Relaxed structures: YCo5

In YCo5, every Y atom was replaced by Sc, La or Gd. Each began in the structure of YCo5, and the atoms and the lattice relaxed within its symmetry.

YCo5 (P6/mmm), spin-polarized, relaxed in r2SCAN (VASP):
{"group": "P6/mmm", "cell": {"a": 4.943, "c": 3.894}, "sites": [["Co", "2c", "1/3", "2/3", 0], ["Co", "3g", 0, 0.5, 0.5], ["Y", "1a", 0, 0, 0]]}

ScCo5 (P6/mmm), spin-polarized, relaxed in PBEsol (VASP):
{"group": "P6/mmm", "cell": {"a": 4.684, "c": 3.914}, "sites": [["Co", "2c", "1/3", "2/3", 0], ["Co", "3g", 0, 0.5, 0.5], ["Sc", "1a", 0, 0, 0]]}

ScCo5 (P6/mmm), spin-polarized, relaxed in r2SCAN (VASP):
{"group": "P6/mmm", "cell": {"a": 4.763, "c": 3.952}, "sites": [["Co", "2c", "1/3", "2/3", 0], ["Co", "3g", 0, 0.5, 0.5], ["Sc", "1a", 0, 0, 0]]}

ScCo5 (P6/mmm), held on the lattice of YCo5, spin-polarized, relaxed in PBEsol (VASP):
{"group": "P6/mmm", "cell": {"a": 4.83, "c": 3.893}, "sites": [["Co", "2c", "1/3", "2/3", 0], ["Co", "3g", 0, 0.5, 0.5], ["Sc", "1a", 0, 0, 0]]}
